Cd3HgZnTe5 (R3m)

The starting structure is that of CdTe (F-43m), with 1/5 of the Cd replaced by Zn and 1/5 of the Cd replaced by Hg in one ordered arrangement.

Method
The geometry is from PBE (VASP, 450 eV cutoff) under symmetry constraints. Values from the machine-learned potential PET-OMAD-S follow a separate relaxation.

Computing times, on virtual CPUs of a shared server
Method | k-points | One run
PBE (VASP) | 7×7×7 | 5.2 min on 2 CPUs
PET-OMAD-S | n/a | under 1 s on 1 CPU
One run is the wall time to compute the 10-atom cell from scratch, at fixed geometry with those k-points, plus any analysis of its bands, orbitals and charges, which differs between methods.

Spin-orbit coupling is left out of the properties listed below, though the crystal holds Hg and Te.

Structure
{"space_group": "R3m (No. 160, hexagonal axes)", "abc_angstrom": [4.622, 4.622, 56.753], "angles": [90, 90, 120], "sites": [["Zn", "3a", 0, 0, 0.5999], ["Cd", "3a", 0, 0, 0.9981], ["Cd", "3a", 0, 0, 0.3994], ["Cd", "3a", 0, 0, 0.8007], ["Te", "3a", 0, 0, 0.0484], ["Te", "3a", 0, 0, 0.4498], ["Te", "3a", 0, 0, 0.8511], ["Te", "3a", 0, 0, 0.253], ["Te", "3a", 0, 0, 0.6471], ["Hg", "3a", 0, 0, 0.2025]]}

Stability
At 0 K, PBE finds no imaginary vibration at the zone centre.

Properties
Property | Method and value
Band gap (eV) | PBE gives 0.19
Formation energy (eV/atom) | PBE gives −0.387, PET-OMAD-S gives −0.323
Volume per atom (Å³) | PBE gives 35.00, PET-OMAD-S gives 33.05
Bulk modulus (GPa) | PBE gives 36, PET-OMAD-S gives 42
Shear modulus (GPa) | PBE gives 14, PET-OMAD-S gives 15

The PBE gap is so narrow that the bands may be crossed or inverted.